Relaxed structures: SrAu2P

Films of SrAu2P with (100) faces were cut to different thicknesses. Each has the bulk's composition, and bare surfaces. Indices refer to the conventional cell of the ordered crystal (I-4m2). The in-plane lattice was held at the bulk's, and all atoms relaxed.

SrAu2P (I-4m2), relaxed in BEEF-vdW (VASP):
{"group": "I-4m2", "cell": {"a": 4.45, "c": 9.781}, "sites": [["Au", "4e", 0, 0, 0.3528], ["P", "2c", 0, 0.5, 0.25], ["Sr", "2a", 0, 0, 0]]}

The (100) surface of SrAu2P (I-4m2), 4.3 Å film, relaxed in PBEsol (Quantum ESPRESSO):
8
Lattice="4.3489 0 0 0 9.4639 0 0 0 15.1745" pbc="T T F"
Au 2.174 1.436 6.429
P 0 2.326 6.542
Au 2.174 8.189 6.525
Sr 2.174 4.611 6.852
Sr 0 9.343 8.322
Au 0 3.457 8.649
P 2.174 7.058 8.632
Au 0 6.168 8.745

The (100) surface of SrAu2P (I-4m2), 4.3 Å film, relaxed in BEEF-vdW (VASP):
8
Lattice="4.45 0 0 0 9.7812 0 0 0 15.1745" pbc="T T F"
Au 2.225 8.424 6.311
Au 2.225 1.532 6.385
P 0 2.441 6.621
Sr 2.225 4.719 6.968
Sr 0 9.61 8.207
P 2.225 7.332 8.554
Au 0 6.422 8.789
Au 0 3.534 8.863

The (100) surface of SrAu2P (I-4m2), 4.3 Å film, relaxed in r2SCAN (VASP):
8
Lattice="4.3784 0 0 0 9.6006 0 0 0 15.1745" pbc="T T F"
Au 2.189 1.467 6.425
Au 2.189 8.322 6.49
P 0 2.35 6.577
Sr 2.189 4.662 6.851
Sr 0 9.462 8.324
P 2.189 7.151 8.598
Au 0 3.522 8.685
Au 0 6.267 8.749

The (100) surface of SrAu2P (I-4m2), 6.5 Å film, relaxed in PBEsol (Quantum ESPRESSO):
12
Lattice="4.3489 0 0 0 9.4639 0 0 0 17.349" pbc="T T F"
Au 2.174 1.484 6.374
P 0 2.476 6.36
Sr 2.174 4.58 6.566
Au 2.174 8.333 6.814
Sr 0 0.056 8.675
Au 0 3.129 8.675
Au 0 5.929 8.675
P 2.174 6.828 8.675
Au 2.174 8.333 10.535
Sr 2.174 4.58 10.783
Au 2.174 1.484 10.975
P 0 2.476 10.989

The (100) surface of SrAu2P (I-4m2), 6.5 Å film, relaxed in BEEF-vdW (VASP):
12
Lattice="4.45 0 0 0 9.7812 0 0 0 17.349" pbc="T T F"
Au 2.225 1.554 6.306
P 0 2.618 6.301
Sr 2.225 4.714 6.505
Au 2.225 8.593 6.682
Sr 0 0.032 8.675
Au 0 3.179 8.675
Au 0 6.149 8.675
P 2.225 7.034 8.675
Au 2.225 8.593 10.667
Sr 2.225 4.714 10.844
Au 2.225 1.554 11.043
P 0 2.618 11.048

The (100) surface of SrAu2P (I-4m2), 6.5 Å film, relaxed in r2SCAN (VASP):
12
Lattice="4.3784 0 0 0 9.6006 0 0 0 17.349" pbc="T T F"
Au 2.189 1.501 6.35
P 0 2.51 6.351
Sr 2.189 4.631 6.543
Au 2.189 8.461 6.799
Sr 0 0.068 8.675
Au 0 3.171 8.675
Au 0 6.037 8.675
P 2.189 6.92 8.675
Au 2.189 8.461 10.55
Sr 2.189 4.631 10.806
Au 2.189 1.501 10.999
P 0 2.51 10.998

The (100) surface of SrAu2P (I-4m2), 8.7 Å film, relaxed in PBEsol (Quantum ESPRESSO):
16
Lattice="4.3489 0 0 0 9.4639 0 0 0 19.5235" pbc="T T F"
Au 2.174 1.566 6.465
P 0 2.603 6.487
Sr 2.174 4.636 6.637
Au 2.174 8.352 6.611
Sr 0 9.439 8.434
P 2.174 6.861 8.527
Au 0 3.16 8.838
Au 0 5.971 8.808
Au 2.174 1.239 10.715
Au 2.174 7.892 10.685
P 0 2.129 10.996
Sr 2.174 4.707 11.089
Au 0 3.62 12.913
Sr 0 9.368 12.886
P 2.174 7.335 13.036
Au 0 6.298 13.059

The (100) surface of SrAu2P (I-4m2), 8.7 Å film, relaxed in r2SCAN (VASP):
16
Lattice="4.3784 0 0 0 9.6006 0 0 0 19.5235" pbc="T T F"
Au 2.189 1.595 6.408
P 0 2.652 6.455
Sr 2.189 4.706 6.593
Au 2.189 8.482 6.555
Sr 0 9.572 8.383
P 2.189 6.946 8.536
Au 0 3.186 8.818
Au 0 6.063 8.799
Au 2.189 1.263 10.725
Au 2.189 7.986 10.705
P 0 2.146 10.988
Sr 2.189 4.771 11.14
Sr 0 9.507 12.93
Au 0 3.682 12.969
Au 0 6.395 13.115
P 2.189 7.452 13.068
